Relaxed structures: ScNbO4

In ScNbO4, one Nb atom in 4 was replaced by Cd, In or Pb. All runs used one cell of 24 atoms, in which the atoms and the lattice relaxed.

ScNbO4 (P2/c), relaxed in r2SCANh:
{"group": "P2/c", "cell": {"a": 4.811, "b": 5.671, "c": 5.082, "beta": 91.13}, "sites": [["Nb", "2e", 0, 0.3165, 0.25], ["O", "4g", 0.2182, 0.394, 0.9381], ["O", "4g", 0.2638, 0.1146, 0.4068], ["Sc", "2f", 0.5, 0.1822, 0.75]]}

Cd substituting for Nb in ScNbO4 (P2/c), 1 in 4, spin-polarized, relaxed in r2SCAN:
24
Lattice="-4.798 0 -5.213 4.8856 0 -5.1472 4.8418 -5.7449 0.0329" pbc="T T T"
Sc 0.077 -0.971 -9.065
Nb 2.48 -3.933 -9.003
O 3.759 -5.081 -8.16
O 3.54 -2.248 -8.036
O 1.434 -3.489 -7.378
O 1.154 -0.673 -7.226
Nb 2.476 -1.805 -6.459
Sc 4.943 -4.655 -6.44
O 3.797 -0.673 -5.692
O -1.006 -0.505 -5.58
O 3.518 -3.489 -5.54
O -1.241 -3.509 -5.36
O 1.411 -2.248 -4.881
O 1.193 -5.081 -4.757
O 6.08 -5.115 -4.62
O 6.177 -2.344 -4.622
Nb 2.472 -3.933 -3.915
Sc 0.033 -1.112 -3.885
O 3.67 -5.115 -3.084
O 3.573 -2.344 -3.082
O 1.307 -3.509 -2.41
O 1.072 -0.505 -2.19
Sc 4.807 -4.655 -1.264
Cd 2.432 -1.942 -1.279

Cd substituting for Nb in ScNbO4 (P2/c), 1 in 4, spin-polarized, relaxed in PBEsol:
24
Lattice="-4.7437 0 -5.1587 4.9088 0 -5.1657 4.8262 -5.6774 -0.0035" pbc="T T T"
Nb 2.508 -3.897 -8.988
Sc 0.144 -0.973 -9.034
O 3.824 -5.021 -8.192
O 3.583 -2.239 -8.024
O 1.469 -3.433 -7.381
O 1.237 -0.641 -7.255
Sc 4.941 -4.656 -6.453
Nb 2.516 -1.774 -6.455
O 3.795 -0.641 -5.654
O 3.564 -3.433 -5.528
O -0.98 -0.506 -5.533
O -1.22 -3.457 -5.352
O 1.449 -2.239 -4.885
O 6.065 -5.051 -4.707
O 1.208 -5.021 -4.717
O 6.218 -2.3 -4.65
Nb 2.524 -3.897 -3.921
Sc 0.062 -1.1 -3.872
O 3.559 -2.3 -3.101
O 3.711 -5.051 -3.043
O 1.343 -3.457 -2.391
O 1.103 -0.506 -2.211
Sc 4.835 -4.656 -1.298
Cd 2.434 -1.88 -1.292

Cd substituting for Nb in ScNbO4 (P2/c), 1 in 4, spin-polarized, relaxed in r2SCANh:
24
Lattice="-4.7796 0 -5.2098 4.8596 0 -5.1373 4.8196 -5.7519 0.0362" pbc="T T T"
Sc 0.07 -0.959 -9.054
Nb 2.461 -3.933 -8.984
O 3.726 -5.086 -8.145
O 3.519 -2.244 -8.03
O 1.425 -3.492 -7.363
O 1.141 -0.678 -7.207
Sc 4.922 -4.648 -6.433
Nb 2.46 -1.809 -6.449
O 3.779 -0.678 -5.691
O -0.992 -0.527 -5.604
O 3.495 -3.492 -5.535
O -1.241 -3.524 -5.351
O 1.401 -2.244 -4.867
O 1.193 -5.086 -4.752
O 6.044 -5.114 -4.599
O 6.143 -2.344 -4.614
Nb 2.459 -3.933 -3.914
Sc 0.03 -1.099 -3.88
O 3.655 -5.114 -3.089
O 3.556 -2.344 -3.073
O 1.302 -3.524 -2.41
O 1.052 -0.527 -2.156
Sc 4.778 -4.648 -1.254
Cd 2.42 -1.975 -1.275

In substituting for Nb in ScNbO4 (P2/c), 1 in 4, spin-polarized, relaxed in r2SCAN:
24
Lattice="-4.775 0 -5.2207 4.8526 0 -5.1463 4.8138 -5.7564 0.0372" pbc="T T T"
Sc 0.068 -1.022 -9.071
Nb 2.415 -3.914 -9.027
O 3.701 -5.078 -8.198
O 3.518 -2.238 -8.053
O 1.418 -3.494 -7.373
O 1.123 -0.69 -7.217
Sc 4.881 -4.67 -6.49
Nb 2.455 -1.829 -6.461
O 3.788 -0.69 -5.704
O -1.012 -0.562 -5.643
O 3.492 -3.494 -5.548
O -1.259 -3.52 -5.418
O 1.393 -2.238 -4.869
O 1.21 -5.078 -4.724
O 6.005 -5.109 -4.633
O 6.173 -2.31 -4.644
Nb 2.496 -3.914 -3.895
Sc 0.029 -1.069 -3.888
O 3.68 -5.109 -3.068
O 3.513 -2.31 -3.057
O 1.318 -3.52 -2.358
O 1.07 -0.562 -2.132
In 2.417 -1.985 -1.277
Sc 4.805 -4.67 -1.211

In substituting for Nb in ScNbO4 (P2/c), 1 in 4, spin-polarized, relaxed in PBEsol:
24
Lattice="-4.7698 0 -5.1434 4.9196 0 -5.1362 4.8447 -5.6985 0.0036" pbc="T T T"
Nb 2.576 -3.911 -8.976
Sc 0.131 -1.002 -8.995
O 3.831 -5.051 -8.141
O 3.579 -2.232 -8.024
O 1.484 -3.451 -7.34
O 1.24 -0.661 -7.216
Sc 4.953 -4.679 -6.396
Nb 2.516 -1.798 -6.423
O 3.792 -0.661 -5.63
O 3.548 -3.451 -5.506
O -0.958 -0.536 -5.549
O -1.245 -3.488 -5.378
O 1.453 -2.232 -4.822
O 1.201 -5.051 -4.705
O 6.095 -5.044 -4.652
O 6.237 -2.295 -4.644
Nb 2.456 -3.911 -3.87
Sc 0.056 -1.043 -3.855
O 3.706 -5.044 -3.05
O 3.564 -2.295 -3.058
O 1.357 -3.488 -2.332
O 1.07 -0.536 -2.161
Sc 4.849 -4.679 -1.307
In 2.441 -1.845 -1.283

In substituting for Nb in ScNbO4 (P2/c), 1 in 4, spin-polarized, relaxed in r2SCANh:
24
Lattice="-4.756 0 -5.209 4.8452 0 -5.1457 4.8006 -5.7444 0.0317" pbc="T T T"
Sc 0.078 -1.017 -9.06
Nb 2.411 -3.902 -9.009
O 3.693 -5.067 -8.192
O 3.517 -2.23 -8.044
O 1.423 -3.489 -7.365
O 1.128 -0.686 -7.207
Sc 4.88 -4.652 -6.497
Nb 2.456 -1.814 -6.456
O 3.785 -0.686 -5.705
O -1.011 -0.566 -5.645
O 3.489 -3.489 -5.547
O -1.248 -3.51 -5.399
O 1.395 -2.23 -4.868
O 1.219 -5.067 -4.72
O 6.157 -2.308 -4.653
O 5.992 -5.099 -4.626
Nb 2.501 -3.902 -3.903
Sc 0.033 -1.072 -3.883
O 3.676 -5.099 -3.077
O 3.511 -2.308 -3.05
O 1.315 -3.51 -2.368
O 1.078 -0.566 -2.121
In 2.411 -2.013 -1.279
Sc 4.788 -4.652 -1.206

Pb substituting for Nb in ScNbO4 (P2/c), 1 in 4, spin-polarized, relaxed in r2SCAN:
24
Lattice="-4.7839 0 -5.1716 4.9311 0 -5.1613 4.8575 -5.7353 0.0051" pbc="T T T"
Nb 2.544 -3.951 -8.979
Sc 0.129 -0.993 -9.041
O 3.827 -5.087 -8.184
O 3.581 -2.246 -8.06
O 1.478 -3.472 -7.382
O 1.255 -0.664 -7.265
Nb 2.521 -1.799 -6.456
Sc 4.968 -4.712 -6.436
O 3.787 -0.664 -5.646
O -0.962 -0.544 -5.571
O 3.563 -3.472 -5.529
O -1.264 -3.517 -5.394
O 1.461 -2.246 -4.851
O 1.214 -5.087 -4.727
O 6.098 -5.063 -4.682
O 6.239 -2.306 -4.688
Nb 2.498 -3.951 -3.932
Sc 0.055 -1.055 -3.875
O 3.728 -5.063 -3.058
O 3.587 -2.306 -3.052
O 1.375 -3.517 -2.356
O 1.072 -0.544 -2.178
Sc 4.858 -4.712 -1.304
Pb 2.447 -1.852 -1.289

Pb substituting for Nb in ScNbO4 (P2/c), 1 in 4, spin-polarized, relaxed in PBEsol:
24
Lattice="-4.779 0 -5.1511 4.9209 0 -5.1361 4.8499 -5.7073 0.0075" pbc="T T T"
Sc 0.124 -0.992 -9.001
Nb 2.531 -3.936 -8.934
O 3.82 -5.067 -8.139
O 3.574 -2.242 -8.02
O 1.47 -3.447 -7.346
O 1.246 -0.654 -7.235
Sc 4.959 -4.684 -6.404
Nb 2.514 -1.786 -6.426
O 3.781 -0.654 -5.616
O 3.557 -3.447 -5.505
O -0.959 -0.527 -5.54
O -1.26 -3.501 -5.361
O 1.453 -2.242 -4.831
O 1.207 -5.067 -4.712
O 6.084 -5.048 -4.663
O 6.228 -2.301 -4.655
Nb 2.496 -3.936 -3.918
Sc 0.053 -1.059 -3.858
O 3.723 -5.048 -3.037
O 3.579 -2.301 -3.045
O 1.366 -3.501 -2.354
O 1.065 -0.527 -2.175
Sc 4.847 -4.684 -1.296
Pb 2.443 -1.835 -1.282
